Relaxed structures: CdZn3S4

In CdZn3S4, one Cd atom in 4 was replaced by Ga, In or Sb. All runs used one cell of 32 atoms, in which the atoms and the lattice relaxed.

Ga substituting for Cd in CdZn3S4 (P3m1), 1 in 4, relaxed in PBE:
{"group": "P3m1", "cell": {"a": 7.811, "c": 13.02}, "sites": [["Cd", "3d", 0.0003, 0.5001, 0.7567], ["Ga", "1a", 0, 0, 0.7505], ["S", "1a", 0, 0, 0.4327], ["S", "1a", 0, 0, 0.9503], ["S", "1c", "2/3", "1/3", 0.1923], ["S", "1c", "2/3", "1/3", 0.6729], ["S", "3d", 0.0006, 0.5003, 0.9521], ["S", "3d", 0.1615, 0.323, 0.6735], ["S", "3d", 0.1668, 0.3337, 0.193], ["S", "3d", 0.5002, 0.0004, 0.4336], ["Zn", "1a", 0, 0, 0.2507], ["Zn", "1c", "2/3", "1/3", 0.0109], ["Zn", "1c", "2/3", "1/3", 0.492], ["Zn", "3d", 0.1656, 0.3311, 0.0114], ["Zn", "3d", 0.1668, 0.3337, 0.4908], ["Zn", "3d", 0.5001, 0.0002, 0.2516]]}

In substituting for Cd in CdZn3S4 (P3m1), 1 in 4, spin-polarized, relaxed in PBE:
{"group": "P3m1", "cell": {"a": 7.836, "c": 13.108}, "sites": [["Cd", "3d", 0.5, 0, 0.7567], ["In", "1a", 0, 0, 0.7557], ["S", "1a", 0, 0, 0.4318], ["S", "1a", 0, 0, 0.9633], ["S", "1c", "2/3", "1/3", 0.1912], ["S", "1c", "2/3", "1/3", 0.6732], ["S", "3d", 0.0011, 0.5006, 0.952], ["S", "3d", 0.1675, 0.3351, 0.1945], ["S", "3d", 0.169, 0.3379, 0.6683], ["S", "3d", 0.5012, 0.0023, 0.4321], ["Zn", "1a", 0, 0, 0.2504], ["Zn", "1c", "2/3", "1/3", 0.0106], ["Zn", "1c", "2/3", "1/3", 0.4926], ["Zn", "3d", 0.1675, 0.3351, 0.4875], ["Zn", "3d", 0.1676, 0.3352, 0.0143], ["Zn", "3d", 0.5007, 0.0014, 0.2517]]}

Sb substituting for Cd in CdZn3S4 (P3m1), 1 in 4, spin-polarized, relaxed in PBE:
{"group": "P3m1", "cell": {"a": 7.801, "c": 13.255}, "sites": [["Cd", "3d", 0.0008, 0.5004, 0.7562], ["S", "1a", 0, 0, 0.4284], ["S", "1a", 0, 0, 0.9804], ["S", "1c", "2/3", "1/3", 0.1893], ["S", "1c", "2/3", "1/3", 0.6724], ["S", "3d", 0.002, 0.501, 0.9507], ["S", "3d", 0.1674, 0.3348, 0.6636], ["S", "3d", 0.1688, 0.3376, 0.1957], ["S", "3d", 0.5019, 0.0038, 0.4308], ["Sb", "1a", 0, 0, 0.7671], ["Zn", "1a", 0, 0, 0.2478], ["Zn", "1c", "2/3", "1/3", 0.0097], ["Zn", "1c", "2/3", "1/3", 0.4934], ["Zn", "3d", 0.1672, 0.3344, 0.4841], ["Zn", "3d", 0.1694, 0.3388, 0.0172], ["Zn", "3d", 0.5014, 0.0028, 0.2523]]}
